Relaxed structures: Pb3ZrHfSnO9

A uniaxial stress strained Pb3ZrHfSnO9 along [100]. Positive strain is tensile. Indices refer to the conventional cell of the ordered crystal (Pm). The atoms and the rest of the lattice relaxed, so that the only stress is the imposed one.

Pb3ZrHfSnO9 (Pm), relaxed in PBEsol (VASP):
{"group": "Pm", "cell": {"a": 5.913, "b": 4.11, "c": 9.196, "beta": 108.68}, "sites": [["Hf", "1b", 0.2023, 0.5, 0.3445], ["O", "1a", 0.1672, 0, 0.3548], ["O", "1a", 0.489, 0, 0.0073], ["O", "1a", 0.8203, 0, 0.6732], ["O", "1b", 0.1688, 0.5, 0.8571], ["O", "1b", 0.342, 0.5, 0.1743], ["O", "1b", 0.5098, 0.5, 0.5236], ["O", "1b", 0.6676, 0.5, 0.8342], ["O", "1b", 0.853, 0.5, 0.1866], ["O", "1b", 0.9924, 0.5, 0.5009], ["Pb", "1a", 0.0885, 0, 0.0052], ["Pb", "1a", 0.4154, 0, 0.6756], ["Pb", "1a", 0.7625, 0, 0.3586], ["Sn", "1b", 0.8606, 0.5, 0.6793], ["Zr", "1b", 0.5411, 0.5, 0.0152]]}

Pb3ZrHfSnO9 (Pm), -0.5% uniaxial strain along [100], relaxed in PBEsol (VASP):
{"group": "Pm", "cell": {"a": 5.883, "b": 4.114, "c": 9.205, "beta": 108.56}, "sites": [["Hf", "1b", 0.2024, 0.5, 0.3447], ["O", "1a", 0.1678, 0, 0.3545], ["O", "1a", 0.4898, 0, 0.0074], ["O", "1a", 0.8212, 0, 0.6732], ["O", "1b", 0.1691, 0.5, 0.8572], ["O", "1b", 0.3417, 0.5, 0.174], ["O", "1b", 0.5103, 0.5, 0.5235], ["O", "1b", 0.6673, 0.5, 0.8338], ["O", "1b", 0.8529, 0.5, 0.1868], ["O", "1b", 0.9929, 0.5, 0.5009], ["Pb", "1a", 0.0874, 0, 0.0056], ["Pb", "1a", 0.4145, 0, 0.6758], ["Pb", "1a", 0.7611, 0, 0.3585], ["Sn", "1b", 0.8611, 0.5, 0.6793], ["Zr", "1b", 0.5409, 0.5, 0.0151]]}

Pb3ZrHfSnO9 (Pm), +0.5% uniaxial strain along [100], relaxed in PBEsol (VASP):
{"group": "Pm", "cell": {"a": 5.942, "b": 4.106, "c": 9.188, "beta": 108.79}, "sites": [["Hf", "1b", 0.2023, 0.5, 0.3443], ["O", "1a", 0.1666, 0, 0.3551], ["O", "1a", 0.4883, 0, 0.0071], ["O", "1a", 0.8193, 0, 0.6732], ["O", "1b", 0.1685, 0.5, 0.8569], ["O", "1b", 0.3422, 0.5, 0.1746], ["O", "1b", 0.5093, 0.5, 0.5235], ["O", "1b", 0.6677, 0.5, 0.8344], ["O", "1b", 0.8531, 0.5, 0.1863], ["O", "1b", 0.9919, 0.5, 0.5009], ["Pb", "1a", 0.0897, 0, 0.005], ["Pb", "1a", 0.4162, 0, 0.6755], ["Pb", "1a", 0.7639, 0, 0.3587], ["Sn", "1b", 0.8602, 0.5, 0.6793], ["Zr", "1b", 0.5413, 0.5, 0.0154]]}

Pb3ZrHfSnO9 (Pm), +1% uniaxial strain along [100], relaxed in PBEsol (VASP):
{"group": "Pm", "cell": {"a": 5.972, "b": 4.102, "c": 9.18, "beta": 108.9}, "sites": [["Hf", "1b", 0.2023, 0.5, 0.3441], ["O", "1a", 0.166, 0, 0.3553], ["O", "1a", 0.4876, 0, 0.007], ["O", "1a", 0.8183, 0, 0.6732], ["O", "1b", 0.168, 0.5, 0.8568], ["O", "1b", 0.3425, 0.5, 0.1748], ["O", "1b", 0.5088, 0.5, 0.5235], ["O", "1b", 0.6678, 0.5, 0.8347], ["O", "1b", 0.8532, 0.5, 0.186], ["O", "1b", 0.9913, 0.5, 0.5009], ["Pb", "1a", 0.0908, 0, 0.0047], ["Pb", "1a", 0.4171, 0, 0.6755], ["Pb", "1a", 0.7653, 0, 0.3589], ["Sn", "1b", 0.8597, 0.5, 0.6794], ["Zr", "1b", 0.5417, 0.5, 0.0156]]}

Pb3ZrHfSnO9 (Pm), +1% uniaxial strain along [100], other dimensions held, relaxed in PBEsol (VASP):
{"group": "Pm", "cell": {"a": 5.972, "b": 4.11, "c": 9.205, "beta": 108.85}, "sites": [["Hf", "1b", 0.2023, 0.5, 0.3439], ["O", "1a", 0.1662, 0, 0.3554], ["O", "1a", 0.488, 0, 0.007], ["O", "1a", 0.8182, 0, 0.6729], ["O", "1b", 0.1676, 0.5, 0.8569], ["O", "1b", 0.3425, 0.5, 0.1749], ["O", "1b", 0.5082, 0.5, 0.5236], ["O", "1b", 0.6674, 0.5, 0.8347], ["O", "1b", 0.8532, 0.5, 0.186], ["O", "1b", 0.9907, 0.5, 0.5008], ["Pb", "1a", 0.0914, 0, 0.0044], ["Pb", "1a", 0.4173, 0, 0.6752], ["Pb", "1a", 0.766, 0, 0.3593], ["Sn", "1b", 0.8595, 0.5, 0.6794], ["Zr", "1b", 0.542, 0.5, 0.0157]]}
